Relaxed structures: BaSrFe2O6

One point defect at a time was put into BaSrFe2O6: Sr vacancy; Ba vacancy. The perfect cell has 40 atoms. Its lattice was held, and the atoms relaxed.

A neutral Sr vacancy in BaSrFe2O6 (P4/mmm), 40-atom cell, spin-polarized, relaxed in r2SCAN (VASP):
{"group": "I4/mmm", "cell": {"a": 7.773, "c": 15.529}, "sites": [["Ba", "4d", 0, 0.5, 0.25], ["Ba", "4e", 0, 0, 0.2492], ["Fe", "16m", 0.2463, 0.2463, 0.1208], ["O", "8f", 0.25, 0.25, 0.25], ["O", "8h", 0.2442, 0.2442, 0.5], ["O", "16n", 0, 0.2502, 0.3796], ["O", "16n", 0, 0.2551, 0.1227], ["Sr", "2b", 0, 0, 0.5], ["Sr", "4c", 0, 0.5, 0]]}

A neutral Sr vacancy in BaSrFe2O6 (P4/mmm), 40-atom cell, spin-polarized, relaxed in PBEsol (VASP):
{"group": "I4/mmm", "cell": {"a": 7.7, "c": 15.372}, "sites": [["Ba", "4d", 0, 0.5, 0.25], ["Ba", "4e", 0, 0, 0.2495], ["Fe", "16m", 0.2462, 0.2462, 0.1209], ["O", "8f", 0.25, 0.25, 0.25], ["O", "8h", 0.2443, 0.2443, 0.5], ["O", "16n", 0, 0.2502, 0.3792], ["O", "16n", 0, 0.2552, 0.1229], ["Sr", "2b", 0, 0, 0.5], ["Sr", "4c", 0, 0.5, 0]]}

A neutral Ba vacancy in BaSrFe2O6 (P4/mmm), 40-atom cell, spin-polarized, relaxed in r2SCAN (VASP):
{"group": "I4/mmm", "cell": {"a": 7.773, "c": 15.529}, "sites": [["Ba", "2b", 0, 0, 0.5], ["Ba", "4c", 0, 0.5, 0], ["Fe", "16m", 0.2454, 0.2454, 0.125], ["O", "8f", 0.25, 0.25, 0.25], ["O", "8h", 0.249, 0.249, 0.5], ["O", "16n", 0, 0.2508, 0.3712], ["O", "16n", 0, 0.2526, 0.1313], ["Sr", "4d", 0, 0.5, 0.25], ["Sr", "4e", 0, 0, 0.2495]]}

A neutral Ba vacancy in BaSrFe2O6 (P4/mmm), 40-atom cell, spin-polarized, relaxed in PBEsol (VASP):
{"group": "I4/mmm", "cell": {"a": 7.7, "c": 15.372}, "sites": [["Ba", "2b", 0, 0, 0.5], ["Ba", "4c", 0, 0.5, 0], ["Fe", "16m", 0.2454, 0.2454, 0.1248], ["O", "8f", 0.25, 0.25, 0.25], ["O", "8h", 0.2491, 0.2491, 0.5], ["O", "16n", 0, 0.2506, 0.3716], ["O", "16n", 0, 0.2529, 0.131], ["Sr", "4d", 0, 0.5, 0.25], ["Sr", "4e", 0, 0, 0.2498]]}
